Relaxed structures: Ga2Al5As5Sb2

In Ga2Al5As5Sb2, every Ga atom was replaced by B or In. Each began in the structure of Ga2Al5As5Sb2, and the atoms and the lattice relaxed within its symmetry.

In2Al5As5Sb2 (R3m), relaxed in PBEsol:
{"group": "R3m", "cell": {"a": 4.169, "c": 72.29}, "sites": [["Al", "3a", 0, 0, 0.142], ["Al", "3a", 0, 0, 0.431], ["Al", "3a", 0, 0, 0.564], ["Al", "3a", 0, 0, 0.7199], ["Al", "3a", 0, 0, 0.853], ["As", "3a", 0, 0, 0.043], ["As", "3a", 0, 0, 0.1761], ["As", "3a", 0, 0, 0.465], ["As", "3a", 0, 0, 0.7539], ["As", "3a", 0, 0, 0.8871], ["In", "3a", 0, 0, 0.0068], ["In", "3a", 0, 0, 0.2846], ["Sb", "3a", 0, 0, 0.3229], ["Sb", "3a", 0, 0, 0.6007]]}

In2Al5As5Sb2 (Cm), held on the lattice of Ga2Al5As5Sb2, relaxed in PBEsol (doubtful):
{"group": "Cm", "cell": {"a": 7.104, "b": 4.102, "c": 23.547, "beta": 95.79}, "sites": [["Al", "2a", 0.0691, 0.5, 0.7071], ["Al", "2a", 0.1472, 0, 0.4424], ["Al", "2a", 0.2798, 0, 0.8398], ["Al", "2a", 0.3581, 0.5, 0.5748], ["Al", "2a", 0.4363, 0, 0.3099], ["As", "2a", 0.0345, 0.5, 0.6042], ["As", "2a", 0.1126, 0, 0.3389], ["As", "2a", 0.2457, 0, 0.7369], ["As", "2a", 0.3236, 0.5, 0.4716], ["As", "2a", 0.4563, 0.5, 0.8692], ["In", "2a", 0.2148, 0.5, 0.1464], ["In", "2a", 0.4944, 0.5, 0.9784], ["Sb", "2a", 0.1787, 0.5, 0.0313], ["Sb", "2a", 0.3991, 0, 0.1992]]}
